Relaxed structures: Pu3Al

In Pu3Al, one Al atom in 8 was replaced by Ga or Ge. All runs used one cell of 32 atoms, in which the atoms and the lattice relaxed.

Ga substituting for Al in Pu3Al (P4mm), 1 in 8, spin-polarized, relaxed in PBEsol:
{"group": "I4mm", "cell": {"a": 9.122, "c": 15.026}, "sites": [["Al", "2a", 0, 0, 0.2393], ["Al", "2a", 0, 0, 0.7411], ["Al", "2a", 0, 0, 0.991], ["Al", "4b", 0, 0.5, 0.2401], ["Al", "4b", 0, 0.5, 0.4902], ["Ga", "2a", 0, 0, 0.4885], ["Pu", "8c", 0.2484, 0.2484, 0.0377], ["Pu", "8c", 0.25, 0.25, 0.2882], ["Pu", "8d", 0, 0.2486, 0.6102], ["Pu", "8d", 0, 0.2496, 0.3609], ["Pu", "8d", 0, 0.2502, 0.8615], ["Pu", "8d", 0, 0.2506, 0.1114]]}

Ge substituting for Al in Pu3Al (P4mm), 1 in 8, spin-polarized, relaxed in PBEsol:
{"group": "I4mm", "cell": {"a": 9.111, "c": 15.069}, "sites": [["Al", "2a", 0, 0, 0.2385], ["Al", "2a", 0, 0, 0.7426], ["Al", "2a", 0, 0, 0.9912], ["Al", "4b", 0, 0.5, 0.2397], ["Al", "4b", 0, 0.5, 0.4905], ["Ge", "2a", 0, 0, 0.4876], ["Pu", "8c", 0.2473, 0.2473, 0.0374], ["Pu", "8c", 0.2497, 0.2497, 0.2889], ["Pu", "8d", 0, 0.2469, 0.6101], ["Pu", "8d", 0, 0.2499, 0.3605], ["Pu", "8d", 0, 0.2504, 0.862], ["Pu", "8d", 0, 0.2509, 0.1111]]}
